Relaxed structures: WSiC2

Biaxial strain was applied to WSiC2 in the (0001) plane. Positive strain is tensile. The atoms and the rest of the lattice relaxed, so that the only stress is the imposed one.

WSiC2 (P3m1), -1.2% biaxial strain in the (0001) plane, relaxed in PBEsol:
{"group": "P3m1", "cell": {"a": 3.051, "c": 5.618}, "sites": [["C", "1a", 0, 0, 0.3417], ["C", "1c", "2/3", "1/3", 0.8917], ["Si", "1a", 0, 0, 0.9973], ["W", "1c", "2/3", "1/3", 0.5193]]}

WSiC2 (P3m1), -2.4% biaxial strain in the (0001) plane, relaxed in PBEsol:
{"group": "P3m1", "cell": {"a": 3.014, "c": 5.654}, "sites": [["C", "1a", 0, 0, 0.3396], ["C", "1c", "2/3", "1/3", 0.8909], ["Si", "1a", 0, 0, 0.9982], ["W", "1c", "2/3", "1/3", 0.5213]]}

WSiC2 (P3m1), -3.6% biaxial strain in the (0001) plane, relaxed in PBEsol:
{"group": "P3m1", "cell": {"a": 2.977, "c": 5.693}, "sites": [["C", "1a", 0, 0, 0.3374], ["C", "1c", "2/3", "1/3", 0.8898], ["Si", "1a", 0, 0, 0.9993], ["W", "1c", "2/3", "1/3", 0.5236]]}

WSiC2 (P3m1), -3.6% biaxial strain in the (0001) plane, other dimensions held, relaxed in PBEsol:
{"group": "P3m1", "cell": {"a": 2.977, "c": 5.583}, "sites": [["C", "1a", 0, 0, 0.3374], ["C", "1c", "2/3", "1/3", 0.8915], ["Si", "1a", 0, 0, 0.9986], ["W", "1c", "2/3", "1/3", 0.5225]]}
